Relaxed structures: WMoS2Se2

In WMoS2Se2, one Mo atom in 4 was replaced by V or Cr. All runs used one cell of 24 atoms, in which the atoms and the lattice relaxed.

V substituting for Mo in WMoS2Se2 (P-6m2), 1 in 4, relaxed in PBE+D3(BJ) (VASP):
{"group": "P-6m2", "cell": {"a": 6.422, "c": 12.378}, "sites": [["Mo", "3j", 0.0028, 0.5014, 0], ["S", "2g", 0, 0, 0.3745], ["S", "6n", 0.5001, 0.0002, 0.3744], ["Se", "2h", "1/3", "2/3", 0.1384], ["Se", "6n", 0.327, 0.1635, 0.1347], ["V", "1a", 0, 0, 0], ["W", "1d", "1/3", "2/3", 0.5], ["W", "3k", 0.3333, 0.1667, 0.5]]}

Cr substituting for Mo in WMoS2Se2 (P-6m2), 1 in 4, relaxed in PBE+D3(BJ) (VASP) (doubtful):
{"group": "P-6m2", "cell": {"a": 6.4, "c": 12.445}, "sites": [["Cr", "1a", 0, 0, 0], ["Mo", "3j", 0.0022, 0.5011, 0], ["S", "2g", 0, 0, 0.3748], ["S", "6n", 0.5001, 0.0002, 0.3747], ["Se", "2h", "1/3", "2/3", 0.1378], ["Se", "6n", 0.3233, 0.1617, 0.1329], ["W", "1d", "1/3", "2/3", 0.5], ["W", "3k", 0.3333, 0.1667, 0.5]]}
